Cubic Ta3Ni3B from first principles

The starting structure is that of Ta3Co3C (Fd-3m), with Co replaced by Ni, and C replaced by B.

Method
VASP relaxed the atoms and the lattice in PBE, with PBE PAW potentials (B, Ni_pv, Ta_pv), a 520 eV cutoff, Gaussian smearing of 0.1 eV and 4×4×4 k-points along the computed cell's own vectors. The spins are collinear and spin–orbit coupling is left out, so no moment has an orbital part. An atom's moment is the part within a sphere round it, so the atoms' moments needn't add up to the cell's.

Computing times, on virtual CPUs of a shared Intel Xeon server
Method | k-points | Work | Runs | Total CPU time
PBE (VASP) | 4×4×4 | 1 cell of 28 atoms, relaxed | 4 | 4.4 h
A total includes any relaxation, mostly from another method's geometry, and further runs for band edges, spin states, other properties or references, whose cells and meshes can differ.

The PBE formation energy is against the pure elements, each relaxed by the same method, and has no fitted corrections. In a test on known compounds, such values lay typically 0.05 eV per atom from measured enthalpies, and over 0.18 in one case of ten. It doesn't show whether the crystal is stable against other compounds.

Structure
The crystal is cubic (Fd-3m). Its 28-atom cell in fractional coordinates:
a, b, c = 8.09, 8.09, 8.09 Å; α, β, γ = 60°, 60°, 60°
B 0.625 0.625 0.625
B 0.625 0.625 0.125
B 0.125 0.625 0.625
B 0.625 0.125 0.625
Ni 0.125 0.125 0.125
Ni 0.3314 0.3314 0.0059
Ni 0.0059 0.3314 0.3314
Ni 0.9186 0.2441 0.9186
Ni 0.2441 0.9186 0.9186
Ni 0.9186 0.9186 0.9186
Ni 0.9186 0.9186 0.2441
Ni 0.3314 0.0059 0.3314
Ni 0.625 0.125 0.125
Ni 0.125 0.125 0.625
Ni 0.125 0.625 0.125
Ni 0.3314 0.3314 0.3314
Ta 0.7049 0.2951 0.7049
Ta 0.2951 0.7049 0.2951
Ta 0.5451 0.9549 0.5451
Ta 0.5451 0.9549 0.9549
Ta 0.9549 0.5451 0.5451
Ta 0.9549 0.5451 0.9549
Ta 0.2951 0.2951 0.7049
Ta 0.5451 0.5451 0.9549
Ta 0.7049 0.7049 0.2951
Ta 0.7049 0.2951 0.2951
Ta 0.9549 0.9549 0.5451
Ta 0.2951 0.7049 0.7049

Spin moments in μB, in the same order of atoms:
PBE: 0.00 0.00 0.00 0.00 0.00 0.00 0.00 0.00 0.00 0.00 0.00 0.00 0.00 0.00 0.00 0.00 0.00 0.00 0.00 0.00 0.00 0.00 0.00 0.00 0.00 0.00 0.00 0.00

Results
Net spin moment of the 28-atom cell: PBE gives 0.00 μB
Formation energy: PBE gives −0.308 eV/atom
Volume: PBE gives 13.37 Å³ per atom

In PBE the state given has no atom with a moment of 0.1 μB or more, and no gap or one of under 0.1 eV. Its spins started with sizes of 1.5 μB on Ni. The crystal was first relaxed from a start with parallel spins, and two other patterns of signs were then tried at that geometry. Both ended with much the same moments as the first. An order that wasn't tried may lie lower. The relaxation kept the symmetry of the atoms and their starting spins. Any distortions of under 0.02 Å were then averaged out.